Relaxed structures: BP

The crystal structure of BP was changed from zinc blende to wurtzite, rocksalt or WC type. The composition was held, and the atoms and the lattice relaxed within each structure's symmetry.

BP (Fm-3m), relaxed in r2SCAN (VASP):
{"group": "Fm-3m", "cell": {"a": 4.322}, "sites": [["B", "4a", 0, 0, 0], ["P", "4b", 0, 0, 0.5]]}

BP (P-6m2), unstable to distortion according to a learned potential, relaxed in r2SCAN (VASP):
{"group": "P-6m2", "cell": {"a": 3.022, "c": 2.625}, "sites": [["B", "1a", 0, 0, 0], ["P", "1d", "1/3", "2/3", 0.5]]}
